Relaxed structures: Zn2TeSe

Biaxial strain was applied to Zn2TeSe in the (100) plane. Positive strain is tensile. Indices refer to the conventional cell of the ordered crystal (P-4m2). On the cubic axes of the simpler crystal in which Te and Se aren't told apart, (100) is of the type {110}. The atoms and the rest of the lattice relaxed, so that the only stress is the imposed one.

Zn2TeSe (P-4m2), -1% biaxial strain in the (100) plane, relaxed in PBE:
{"group": "Pmm2", "cell": {"a": 4.18, "b": 4.251, "c": 5.88}, "sites": [["Se", "1c", 0.5, 0, 0.7487], ["Te", "1b", 0, 0.5, 0.2486], ["Zn", "1a", 0, 0, 0.9834], ["Zn", "1d", 0.5, 0.5, 0.5194]]}

Zn2TeSe (P-4m2), -0.5% biaxial strain in the (100) plane, relaxed in PBE:
{"group": "Pmm2", "cell": {"a": 4.201, "b": 4.236, "c": 5.91}, "sites": [["Se", "1c", 0.5, 0, 0.7494], ["Te", "1b", 0, 0.5, 0.2493], ["Zn", "1a", 0, 0, 0.9828], ["Zn", "1d", 0.5, 0.5, 0.5185]]}

Zn2TeSe (P-4m2), +0.5% biaxial strain in the (100) plane, relaxed in PBE:
{"group": "Pmm2", "cell": {"a": 4.207, "b": 4.243, "c": 5.969}, "sites": [["Se", "1b", 0, 0.5, 0.2494], ["Te", "1c", 0.5, 0, 0.7493], ["Zn", "1a", 0, 0, 0.0182], ["Zn", "1d", 0.5, 0.5, 0.4831]]}

Zn2TeSe (P-4m2), +1% biaxial strain in the (100) plane, relaxed in PBE:
{"group": "Pmm2", "cell": {"a": 4.193, "b": 4.264, "c": 5.999}, "sites": [["Se", "1b", 0, 0.5, 0.2489], ["Te", "1c", 0.5, 0, 0.7487], ["Zn", "1a", 0, 0, 0.0187], ["Zn", "1d", 0.5, 0.5, 0.4838]]}

Zn2TeSe (P-4m2), +1% biaxial strain in the (100) plane, other dimensions held, relaxed in PBE:
{"group": "Pmm2", "cell": {"a": 4.222, "b": 4.264, "c": 5.999}, "sites": [["Se", "1b", 0, 0.5, 0.2494], ["Te", "1c", 0.5, 0, 0.7492], ["Zn", "1a", 0, 0, 0.0181], ["Zn", "1d", 0.5, 0.5, 0.4833]]}
